Computed properties of Co2NiSn (P4/mmm)

Co2NiSn was built from Pd2CuSn (P4/mmm) by replacing Cu by Ni, then replacing Pd by Co.

Our DFT code relaxed the cell in PBEsol, with our DFT code's soft PAW datasets, plane waves to 420 eV, Gaussian smearing of 0.1 eV. A copy was also relaxed with the hybrid HSE06 (our DFT code) and the machine-learned potential SevenNet-l3i5.

Computing times, on virtual CPUs of a shared AMD EPYC server
Method | k-points | One run
PBEsol (our DFT code) | 9×9×9 | 26 s on 1 CPU
r2SCAN (VASP) | 9×9×9 | not given
HSE06 (our DFT code) | 7×7×7 | 36 s on 4 CPUs
RPA@PBEsol (VASP) | n/a | not given
SevenNet-l3i5 | n/a | under 1 s on 1 CPU
One run is the wall time to compute the 4-atom cell from scratch, at fixed geometry with those k-points, plus any analysis of its bands, orbitals and charges, which differs between methods. The RPA's time for a cell covers about twenty starts of its program, on the primitive cell and several k-meshes, which count as one run.

HSE06 tends to make a metal's bands too wide and its moments too large, so a GGA is often nearer to measurement. Bulk Co2NiSn was computed with parallel spins. At its relaxed geometry under PBEsol, one antiparallel start ends about 20 meV per magnetic atom higher, and no other order was tried.

data_Co2NiSn
_symmetry_space_group_name_H-M 'P4/mmm'
_symmetry_Int_Tables_number 123
_cell_length_a 3.662
_cell_length_b 3.662
_cell_length_c 3.701
_cell_angle_alpha 90
_cell_angle_beta 90
_cell_angle_gamma 90
loop_
_atom_site_label
_atom_site_fract_x
_atom_site_fract_y
_atom_site_fract_z
Ni1 0.5 0.5 0
Co1 0 0.5 0.5
Sn1 0 0 0

At 0 K, PBEsol finds no imaginary vibration at the zone centre, though r2SCAN in the program VASP finds it unstable against strain. The RPA's numerical error is about 5 meV per atom in a crystal with a clear gap and 15 in one without (40 in a magnetic metal), or at times three times that, so it doesn't resolve smaller differences. Its formation energies count from magnetic elements whose own energies can be 0.1 to 0.2 eV per atom off. In RPA@PBEsol (VASP), at the PBEsol geometry and so with some strain energy, this crystal's formation energy from the elements is 0.011 eV/atom.

Property | Method and value
Formation energy (eV/atom) | PBEsol gives 0.006, SevenNet-l3i5 gives −0.020
Spin moment per atom (μB) | PBEsol gives 0.53, HSE06 gives 0.92
Volume per atom (Å³) | PBEsol gives 12.41, SevenNet-l3i5 gives 13.07
Bulk modulus (GPa) | PBEsol gives 196, SevenNet-l3i5 gives 161

It has no band gap in PBEsol, and the states at the Fermi level are mainly Co d. It has none in HSE06 either.